Trigonal Sc2Cu3Ga from first principles

The starting structure is a calculated one from the Alexandria database (agm005825628).

Our DFT code relaxed the cell in r2SCAN, with our DFT code's soft PAW datasets, plane waves to 500 eV, Gaussian smearing of 0.1 eV. That geometry also served for the hybrid HSE06 (our DFT code) and PBEsol+SOC (VASP). A copy was also relaxed with PBEsol (our DFT code).

Computing times, on virtual CPUs of a shared AMD EPYC server
Method | k-points | One run
r2SCAN (our DFT code) | 10×10×10 | 56 s on 1 CPU
r2SCAN (GPAW) | 10×10×10 | not given
PBEsol (our DFT code) | 10×10×10 | 38 s on 1 CPU
PBEsol+SOC (VASP) | 10×10×10 | not given
OFR2 (VASP) | 10×10×10 | not given
r2SCAN+D3(BJ)-ATM (our DFT code) | 10×10×10 | 32 s on 1 CPU
HSE06 (our DFT code) | 8×8×8 | 32 s on 6 CPUs
One run is the wall time to compute the 6-atom cell from scratch, at fixed geometry with those k-points, plus any analysis of its bands, orbitals and charges, which differs between methods.

HSE06 tends to make a metal's bands too wide and its moments too large, so a GGA is often nearer to measurement. The density of states is a broadened average over interpolated bands, and can be 20% or more from the value at the Fermi level itself.

The crystal is trigonal, R-3m (No. 166, hexagonal axes), with a = 5.076 Å, c = 12.307 Å. Its sites are Sc 6c (0, 0, 0.3748); Cu 9d (0, 1/2, 1/2); Ga 3a (0, 0, 0).

At 0 K, PBEsol finds no imaginary vibration at the zone centre.

Property | Method and value
Formation energy (eV/atom) | r2SCAN gives −0.385, PBEsol gives −0.373
Volume per atom (Å³) | r2SCAN gives 15.26, PBEsol gives 14.97
Bulk modulus (GPa) | PBEsol gives 116
Density of states at E_F (states/eV per atom) | r2SCAN gives 0.57, HSE06 gives 0.46, PBEsol gives 0.68, PBEsol+SOC gives 0.70
Shear modulus (GPa) | PBEsol gives 58
Debye temperature from elasticity (K) | PBEsol gives 402
Highest phonon at Γ (cm⁻¹) | PBEsol gives 286

It has no band gap in r2SCAN. It has none in HSE06 either.